Monoclinic PbCdSn3Te5 from first principles

This crystal was modelled from PbSn4S5 (I4) by replacing S by Te, then replacing 25% of the Sn by Cd in an ordered pattern.

The geometry is from r2SCAN (VASP, 450 eV cutoff) under symmetry constraints. Values from PBEsol (VASP) and the machine-learned potential PET-OMat-S follow a separate relaxation.

Computing times, on virtual CPUs of a shared Intel Xeon server
Method | k-points | One run
r2SCAN (VASP) | 6×6×6 | not given
r2SCAN (GPAW) | 6×6×6 | 19 min on 8 CPUs
PBEsol (VASP) | 6×6×6 | not given
PET-OMat-S | n/a | under 1 s on 1 CPU
One run is the wall time to compute the 10-atom cell from scratch, at fixed geometry with those k-points, plus any analysis of its bands, orbitals and charges, which differs between methods.

The density of states is a broadened average over interpolated bands, and can be 20% or more from the value at the Fermi level itself.

data_PbCdSn3Te5
_symmetry_space_group_name_H-M 'Cm'
_symmetry_Int_Tables_number 8
_cell_length_a 14.159
_cell_length_b 6.371
_cell_length_c 10.022
_cell_angle_alpha 90
_cell_angle_beta 134.9
_cell_angle_gamma 90
loop_
_atom_site_label
_atom_site_fract_x
_atom_site_fract_y
_atom_site_fract_z
Te1 0.5023 0 0.9924
Te2 0.704 0 0.5956
Te3 0.9148 0 0.214
Te4 0.3097 0 0.4114
Te5 0.1138 0 0.7921
Cd1 0.2122 0 0.5978
Sn1 0.4124 0 0.1991
Sn2 0.8116 0 0.4022
Sn3 0.6127 0 0.7981
Pb1 0.0108 0 0.9972

Property | Method and value
Formation energy (eV/atom) | r2SCAN gives −0.333, PBEsol gives −0.294, PET-OMat-S gives −0.316
Volume per atom (Å³) | r2SCAN gives 32.02, PBEsol gives 30.72, PET-OMat-S gives 32.64
Density of states within 0.4 eV of E_F (states/eV per atom) | r2SCAN gives 0.15, PBEsol gives 0.20

It has no band gap in r2SCAN, and the states at the Fermi level are mainly Te p and Sn s.

At 0 K, PET-OMat-S finds it unstable, with imaginary vibration at the zone centre (down to 31i cm⁻¹).